Relaxed structures: HSbS2

Biaxial strain was applied to HSbS2 in the (010) plane. Positive strain is tensile. Indices refer to the conventional cell of the ordered crystal (C2/m). The atoms and the rest of the lattice relaxed, so that the only stress is the imposed one.

HSbS2 (C2/m), relaxed in r2SCAN+D3(BJ) (our DFT code):
{"group": "C2/m", "cell": {"a": 14.582, "b": 3.898, "c": 5.934, "beta": 95.87}, "sites": [["H", "4i", 0.0844, 0.5, 0.9854], ["S", "4i", 0.0755, 0.5, 0.7566], ["S", "4i", 0.1662, 0, 0.3369], ["Sb", "4i", 0.2047, 0, 0.7434]]}

HSbS2 (C2/m), relaxed in LDA (GPAW):
{"group": "C2/m", "cell": {"a": 14.117, "b": 3.834, "c": 5.717, "beta": 97.54}, "sites": [["H", "4i", 0.0834, 0.5, 0.999], ["S", "4i", 0.072, 0.5, 0.7564], ["S", "4i", 0.1628, 0, 0.3263], ["Sb", "4i", 0.2049, 0, 0.7508]]}

HSbS2 (C2/m), relaxed in BEEF-vdW (VASP):
{"group": "C2/m", "cell": {"a": 15.793, "b": 3.994, "c": 6.121, "beta": 92.54}, "sites": [["H", "4i", 0.0843, 0.5, 0.9701], ["S", "4i", 0.0801, 0.5, 0.7497], ["S", "4i", 0.1755, 0, 0.3372], ["Sb", "4i", 0.2011, 0, 0.7331]]}

HSbS2 (C2/m), relaxed in HSE06+D3(BJ) (our DFT code):
{"group": "C2/m", "cell": {"a": 14.169, "b": 3.843, "c": 5.807, "beta": 97.22}, "sites": [["H", "4i", 0.0836, 0.5, 0.9905], ["S", "4i", 0.0736, 0.5, 0.7563], ["S", "4i", 0.1633, 0, 0.3326], ["Sb", "4i", 0.2053, 0, 0.7475]]}

HSbS2 (C2/m), relaxed in PBEsol+D3(BJ) (SIESTA):
{"group": "C2/m", "cell": {"a": 13.714, "b": 3.849, "c": 5.753, "beta": 99.67}, "sites": [["H", "4i", 0.0823, 0.5, 0.999], ["S", "4i", 0.0653, 0.5, 0.7525], ["S", "4i", 0.1563, 0, 0.3164], ["Sb", "4i", 0.2042, 0, 0.7507]]}

HSbS2 (C2/m), +0.8% biaxial strain in the (010) plane, relaxed in r2SCAN+D3(BJ) (our DFT code):
{"group": "C2/m", "cell": {"a": 14.696, "b": 3.89, "c": 5.982, "beta": 95.86}, "sites": [["H", "4i", 0.0851, 0.5, 0.9827], ["S", "4i", 0.0764, 0.5, 0.7557], ["S", "4i", 0.1667, 0, 0.3386], ["Sb", "4i", 0.2051, 0, 0.7422]]}

HSbS2 (C2/m), +0.8% biaxial strain in the (010) plane, relaxed in rVV10 (our DFT code):
{"group": "C2/m", "cell": {"a": 14.739, "b": 3.985, "c": 6.015, "beta": 96.7}, "sites": [["H", "4i", 0.0819, 0.5, 0.9788], ["S", "4i", 0.0709, 0.5, 0.7504], ["S", "4i", 0.1653, 0, 0.3265], ["Sb", "4i", 0.201, 0, 0.7364]]}

HSbS2 (C2/m), +0.8% biaxial strain in the (010) plane, relaxed in BEEF-vdW (VASP):
{"group": "C2/m", "cell": {"a": 15.912, "b": 3.987, "c": 6.175, "beta": 92.57}, "sites": [["H", "4i", 0.0852, 0.5, 0.9671], ["S", "4i", 0.0811, 0.5, 0.7487], ["S", "4i", 0.1759, 0, 0.3392], ["Sb", "4i", 0.2017, 0, 0.7317]]}

HSbS2 (C2/m), +0.8% biaxial strain in the (010) plane, relaxed in HSE06+D3(BJ) (our DFT code):
{"group": "C2/m", "cell": {"a": 14.287, "b": 3.834, "c": 5.856, "beta": 97.21}, "sites": [["H", "4i", 0.0843, 0.5, 0.9877], ["S", "4i", 0.0744, 0.5, 0.7554], ["S", "4i", 0.1639, 0, 0.3345], ["Sb", "4i", 0.2057, 0, 0.7463]]}

HSbS2 (C2/m), +0.8% biaxial strain in the (010) plane, relaxed in PBEsol+D3(BJ) (SIESTA):
{"group": "C2/m", "cell": {"a": 13.824, "b": 3.836, "c": 5.798, "beta": 99.65}, "sites": [["H", "4i", 0.0826, 0.5, 0.9965], ["S", "4i", 0.066, 0.5, 0.7519], ["S", "4i", 0.157, 0, 0.3184], ["Sb", "4i", 0.2046, 0, 0.7499]]}

HSbS2 (C2/m), +1.6% biaxial strain in the (010) plane, relaxed in r2SCAN+D3(BJ) (our DFT code):
{"group": "C2/m", "cell": {"a": 14.813, "b": 3.884, "c": 6.029, "beta": 95.86}, "sites": [["H", "4i", 0.0859, 0.5, 0.9798], ["S", "4i", 0.0774, 0.5, 0.7546], ["S", "4i", 0.1673, 0, 0.3403], ["Sb", "4i", 0.2056, 0, 0.7409]]}

HSbS2 (C2/m), +1.6% biaxial strain in the (010) plane, relaxed in rVV10 (our DFT code):
{"group": "C2/m", "cell": {"a": 14.856, "b": 3.975, "c": 6.062, "beta": 96.7}, "sites": [["H", "4i", 0.0825, 0.5, 0.9762], ["S", "4i", 0.0718, 0.5, 0.7496], ["S", "4i", 0.1658, 0, 0.3285], ["Sb", "4i", 0.2015, 0, 0.7354]]}

HSbS2 (C2/m), +1.6% biaxial strain in the (010) plane, relaxed in BEEF-vdW (VASP):
{"group": "C2/m", "cell": {"a": 16.038, "b": 3.982, "c": 6.224, "beta": 92.57}, "sites": [["H", "4i", 0.0859, 0.5, 0.9637], ["S", "4i", 0.082, 0.5, 0.7469], ["S", "4i", 0.1764, 0, 0.3406], ["Sb", "4i", 0.202, 0, 0.7301]]}

HSbS2 (C2/m), +1.6% biaxial strain in the (010) plane, relaxed in HSE06+D3(BJ) (our DFT code):
{"group": "C2/m", "cell": {"a": 14.401, "b": 3.827, "c": 5.903, "beta": 97.21}, "sites": [["H", "4i", 0.085, 0.5, 0.9849], ["S", "4i", 0.0753, 0.5, 0.7544], ["S", "4i", 0.1645, 0, 0.3362], ["Sb", "4i", 0.2061, 0, 0.745]]}

HSbS2 (C2/m), +1.6% biaxial strain in the (010) plane, relaxed in PBEsol+D3(BJ) (SIESTA):
{"group": "C2/m", "cell": {"a": 13.933, "b": 3.826, "c": 5.844, "beta": 99.65}, "sites": [["H", "4i", 0.0831, 0.5, 0.9938], ["S", "4i", 0.0668, 0.5, 0.7512], ["S", "4i", 0.1576, 0, 0.3203], ["Sb", "4i", 0.205, 0, 0.749]]}

HSbS2 (C2/m), +2.4% biaxial strain in the (010) plane, relaxed in r2SCAN+D3(BJ) (our DFT code):
{"group": "C2/m", "cell": {"a": 14.93, "b": 3.879, "c": 6.077, "beta": 95.86}, "sites": [["H", "4i", 0.0868, 0.5, 0.9769], ["S", "4i", 0.0784, 0.5, 0.7534], ["S", "4i", 0.1679, 0, 0.3419], ["Sb", "4i", 0.206, 0, 0.7396]]}

HSbS2 (C2/m), +2.4% biaxial strain in the (010) plane, relaxed in rVV10 (our DFT code):
{"group": "C2/m", "cell": {"a": 14.973, "b": 3.966, "c": 6.11, "beta": 96.7}, "sites": [["H", "4i", 0.0832, 0.5, 0.9735], ["S", "4i", 0.0729, 0.5, 0.7487], ["S", "4i", 0.1664, 0, 0.3304], ["Sb", "4i", 0.202, 0, 0.7343]]}

HSbS2 (C2/m), +2.4% biaxial strain in the (010) plane, relaxed in LDA (GPAW):
{"group": "C2/m", "cell": {"a": 14.458, "b": 3.807, "c": 5.854, "beta": 97.53}, "sites": [["H", "4i", 0.0857, 0.5, 0.9908], ["S", "4i", 0.0752, 0.5, 0.7541], ["S", "4i", 0.1645, 0, 0.3325], ["Sb", "4i", 0.2066, 0, 0.748]]}

HSbS2 (C2/m), +2.4% biaxial strain in the (010) plane, relaxed in BEEF-vdW (VASP):
{"group": "C2/m", "cell": {"a": 16.164, "b": 3.979, "c": 6.273, "beta": 92.57}, "sites": [["H", "4i", 0.0866, 0.5, 0.9603], ["S", "4i", 0.083, 0.5, 0.7451], ["S", "4i", 0.177, 0, 0.3418], ["Sb", "4i", 0.2023, 0, 0.7285]]}

HSbS2 (C2/m), +2.4% biaxial strain in the (010) plane, relaxed in HSE06+D3(BJ) (our DFT code):
{"group": "C2/m", "cell": {"a": 14.514, "b": 3.822, "c": 5.949, "beta": 97.21}, "sites": [["H", "4i", 0.0857, 0.5, 0.9819], ["S", "4i", 0.0763, 0.5, 0.7533], ["S", "4i", 0.1651, 0, 0.3378], ["Sb", "4i", 0.2065, 0, 0.7437]]}

HSbS2 (C2/m), +2.4% biaxial strain in the (010) plane, relaxed in PBEsol+D3(BJ) (SIESTA):
{"group": "C2/m", "cell": {"a": 14.043, "b": 3.816, "c": 5.891, "beta": 99.65}, "sites": [["H", "4i", 0.0837, 0.5, 0.9911], ["S", "4i", 0.0677, 0.5, 0.7505], ["S", "4i", 0.1583, 0, 0.3222], ["Sb", "4i", 0.2055, 0, 0.7481]]}

HSbS2 (C2/m), +2.4% biaxial strain in the (010) plane, other dimensions held, relaxed in r2SCAN+D3(BJ) (our DFT code):
{"group": "C2/m", "cell": {"a": 14.93, "b": 3.898, "c": 6.077, "beta": 95.86}, "sites": [["H", "4i", 0.0871, 0.5, 0.9766], ["S", "4i", 0.0788, 0.5, 0.7531], ["S", "4i", 0.168, 0, 0.3416], ["Sb", "4i", 0.2059, 0, 0.7391]]}

HSbS2 (C2/m), +2.4% biaxial strain in the (010) plane, other dimensions held, relaxed in rVV10 (our DFT code):
{"group": "C2/m", "cell": {"a": 14.973, "b": 3.996, "c": 6.11, "beta": 96.7}, "sites": [["H", "4i", 0.0837, 0.5, 0.9731], ["S", "4i", 0.0734, 0.5, 0.7482], ["S", "4i", 0.1666, 0, 0.3298], ["Sb", "4i", 0.2019, 0, 0.7336]]}

HSbS2 (C2/m), +2.4% biaxial strain in the (010) plane, other dimensions held, relaxed in BEEF-vdW (VASP):
{"group": "C2/m", "cell": {"a": 16.164, "b": 3.994, "c": 6.273, "beta": 92.57}, "sites": [["H", "4i", 0.0868, 0.5, 0.9596], ["S", "4i", 0.0831, 0.5, 0.7445], ["S", "4i", 0.1772, 0, 0.3412], ["Sb", "4i", 0.2021, 0, 0.7277]]}

HSbS2 (C2/m), +2.4% biaxial strain in the (010) plane, other dimensions held, relaxed in HSE06+D3(BJ) (our DFT code):
{"group": "C2/m", "cell": {"a": 14.514, "b": 3.843, "c": 5.949, "beta": 97.21}, "sites": [["H", "4i", 0.086, 0.5, 0.9817], ["S", "4i", 0.0767, 0.5, 0.7531], ["S", "4i", 0.1653, 0, 0.3374], ["Sb", "4i", 0.2064, 0, 0.7432]]}

HSbS2 (C2/m), +2.4% biaxial strain in the (010) plane, other dimensions held, relaxed in PBEsol+D3(BJ) (SIESTA):
{"group": "C2/m", "cell": {"a": 14.043, "b": 3.848, "c": 5.891, "beta": 99.65}, "sites": [["H", "4i", 0.0842, 0.5, 0.9909], ["S", "4i", 0.0683, 0.5, 0.7503], ["S", "4i", 0.1586, 0, 0.3219], ["Sb", "4i", 0.2054, 0, 0.7474]]}
